Relaxed structures: ScRu2P2

In ScRu2P2, every P atom was replaced by As or Sb. Each began in the structure of ScRu2P2, and the atoms and the lattice relaxed within its symmetry.

ScRu2P2 (I4/mmm), relaxed in PBEsol (VASP):
{"group": "I4/mmm", "cell": {"a": 3.97, "c": 9.191}, "sites": [["P", "4e", 0, 0, 0.3785], ["Ru", "4d", 0, 0.5, 0.25], ["Sc", "2a", 0, 0, 0]]}

ScRu2P2 (I4/mmm), relaxed in OFR2 (VASP):
{"group": "I4/mmm", "cell": {"a": 3.982, "c": 9.208}, "sites": [["P", "4e", 0, 0, 0.3782], ["Ru", "4d", 0, 0.5, 0.25], ["Sc", "2a", 0, 0, 0]]}

ScRu2As2 (I4/mmm), relaxed in PBEsol (VASP):
{"group": "I4/mmm", "cell": {"a": 4.105, "c": 9.776}, "sites": [["As", "4e", 0, 0, 0.3753], ["Ru", "4d", 0, 0.5, 0.25], ["Sc", "2a", 0, 0, 0]]}

ScRu2As2 (I4/mmm), relaxed in OFR2 (VASP):
{"group": "I4/mmm", "cell": {"a": 4.116, "c": 9.78}, "sites": [["As", "4e", 0, 0, 0.3752], ["Ru", "4d", 0, 0.5, 0.25], ["Sc", "2a", 0, 0, 0]]}

ScRu2Sb2 (I4/mmm), unstable to distortion according to a learned potential, relaxed in PBEsol (VASP):
{"group": "I4/mmm", "cell": {"a": 4.309, "c": 10.776}, "sites": [["Ru", "4d", 0, 0.5, 0.25], ["Sb", "4e", 0, 0, 0.3727], ["Sc", "2a", 0, 0, 0]]}

ScRu2Sb2 (I4/mmm), unstable to distortion according to a learned potential, relaxed in OFR2 (VASP):
{"group": "I4/mmm", "cell": {"a": 4.319, "c": 10.768}, "sites": [["Ru", "4d", 0, 0.5, 0.25], ["Sb", "4e", 0, 0, 0.3726], ["Sc", "2a", 0, 0, 0]]}

ScRu2As2 (I4/mmm), held on the lattice of ScRu2P2, relaxed in r2SCAN (VASP):
{"group": "I4/mmm", "cell": {"a": 3.992, "c": 9.213}, "sites": [["As", "4e", 0, 0, 0.3777], ["Ru", "4d", 0, 0.5, 0.25], ["Sc", "2a", 0, 0, 0]]}

ScRu2As2 (I4/mmm), held on the lattice of ScRu2P2, relaxed in PBEsol (VASP):
{"group": "I4/mmm", "cell": {"a": 3.97, "c": 9.191}, "sites": [["As", "4e", 0, 0, 0.378], ["Ru", "4d", 0, 0.5, 0.25], ["Sc", "2a", 0, 0, 0]]}

ScRu2As2 (I4/mmm), held on the lattice of ScRu2P2, relaxed in OFR2 (VASP):
{"group": "I4/mmm", "cell": {"a": 3.982, "c": 9.208}, "sites": [["As", "4e", 0, 0, 0.3779], ["Ru", "4d", 0, 0.5, 0.25], ["Sc", "2a", 0, 0, 0]]}
